Relaxed structures: W2Mo5

One point defect at a time was put into W2Mo5: Mo vacancy (next to 4 Mo and 4 W); W-on-Mo antisite (next to 8 W). The perfect cell has 35 atoms. Its lattice was held, and the atoms relaxed.

W2Mo5 (I4/mmm), relaxed in r2SCAN+D3(BJ):
{"group": "I4/mmm", "cell": {"a": 3.144, "c": 22.001}, "sites": [["Mo", "2b", 0, 0, 0.5], ["Mo", "4e", 0, 0, 0.2144], ["Mo", "4e", 0, 0, 0.3568], ["W", "4e", 0, 0, 0.0716]]}

A neutral Mo vacancy (next to 4 Mo and 4 W) in W2Mo5 (I4/mmm), 35-atom cell, relaxed in r2SCAN:
{"group": "I4", "cell": {"a": 7.058, "c": 22.088}, "sites": [["Mo", "2a", 0, 0, 0.4157], ["Mo", "2a", 0, 0, 0.6992], ["Mo", "2a", 0, 0, 0.8432], ["Mo", "2a", 0, 0, 0.9857], ["Mo", "8c", 0.0978, 0.3008, 0.9151], ["Mo", "8c", 0.0989, 0.3006, 0.1993], ["Mo", "8c", 0.1003, 0.3004, 0.3429], ["Mo", "8c", 0.1008, 0.2981, 0.4863], ["Mo", "8c", 0.1036, 0.3017, 0.0569], ["W", "2a", 0, 0, 0.1283], ["W", "2a", 0, 0, 0.2714], ["W", "8c", 0.1, 0.3004, 0.7717], ["W", "8c", 0.1001, 0.2975, 0.6278]]}

A neutral Mo vacancy (next to 4 Mo and 4 W) in W2Mo5 (I4/mmm), 35-atom cell, relaxed in PBEsol:
{"group": "I4", "cell": {"a": 7.015, "c": 21.961}, "sites": [["Mo", "2a", 0, 0, 0.4156], ["Mo", "2a", 0, 0, 0.6993], ["Mo", "2a", 0, 0, 0.8435], ["Mo", "2a", 0, 0, 0.9858], ["Mo", "8c", 0.0979, 0.3009, 0.9151], ["Mo", "8c", 0.0989, 0.3007, 0.1992], ["Mo", "8c", 0.1002, 0.3002, 0.343], ["Mo", "8c", 0.1006, 0.2978, 0.4863], ["Mo", "8c", 0.1031, 0.3018, 0.0567], ["W", "2a", 0, 0, 0.1281], ["W", "2a", 0, 0, 0.2713], ["W", "8c", 0.1, 0.3003, 0.7718], ["W", "8c", 0.1, 0.2972, 0.6276]]}

A neutral Mo vacancy (next to 4 Mo and 4 W) in W2Mo5 (I4/mmm), 35-atom cell, relaxed in r2SCAN+D3(BJ):
{"group": "I4", "cell": {"a": 7.03, "c": 22.001}, "sites": [["Mo", "2a", 0, 0, 0.4158], ["Mo", "2a", 0, 0, 0.6992], ["Mo", "2a", 0, 0, 0.8433], ["Mo", "2a", 0, 0, 0.9857], ["Mo", "8c", 0.0979, 0.3008, 0.9151], ["Mo", "8c", 0.0989, 0.3007, 0.1993], ["Mo", "8c", 0.1003, 0.3003, 0.343], ["Mo", "8c", 0.1006, 0.2978, 0.4863], ["Mo", "8c", 0.1037, 0.3017, 0.0568], ["W", "2a", 0, 0, 0.1283], ["W", "2a", 0, 0, 0.2714], ["W", "8c", 0.0999, 0.2973, 0.6277], ["W", "8c", 0.1, 0.3004, 0.7717]]}

A neutral W-on-Mo antisite (next to 8 W) in W2Mo5 (I4/mmm), 35-atom cell, relaxed in r2SCAN:
{"group": "I4/m", "cell": {"a": 7.058, "c": 22.088}, "sites": [["Mo", "4e", 0, 0, 0.2144], ["Mo", "4e", 0, 0, 0.357], ["Mo", "8h", 0.1002, 0.2999, 0], ["Mo", "16i", 0.0999, 0.3, 0.2856], ["Mo", "16i", 0.1, 0.2999, 0.1432], ["W", "2b", 0, 0, 0.5], ["W", "4e", 0, 0, 0.0716], ["W", "16i", 0.1001, 0.3003, 0.4284]]}

A neutral W-on-Mo antisite (next to 8 W) in W2Mo5 (I4/mmm), 35-atom cell, relaxed in PBEsol:
{"group": "I4/m", "cell": {"a": 7.015, "c": 21.961}, "sites": [["Mo", "4e", 0, 0, 0.2144], ["Mo", "4e", 0, 0, 0.3568], ["Mo", "8h", 0.1002, 0.2999, 0], ["Mo", "16i", 0.0999, 0.3, 0.2856], ["Mo", "16i", 0.1, 0.2999, 0.1433], ["W", "2b", 0, 0, 0.5], ["W", "4e", 0, 0, 0.0716], ["W", "16i", 0.1001, 0.3003, 0.4283]]}

A neutral W-on-Mo antisite (next to 8 W) in W2Mo5 (I4/mmm), 35-atom cell, relaxed in r2SCAN+D3(BJ):
{"group": "I4/m", "cell": {"a": 7.03, "c": 22.001}, "sites": [["Mo", "4e", 0, 0, 0.1431], ["Mo", "4e", 0, 0, 0.2856], ["Mo", "8h", 0.1002, 0.2999, 0.5], ["Mo", "16i", 0.0999, 0.3, 0.2144], ["Mo", "16i", 0.1, 0.2999, 0.3568], ["W", "2a", 0, 0, 0], ["W", "4e", 0, 0, 0.4284], ["W", "16i", 0.1001, 0.3003, 0.0717]]}
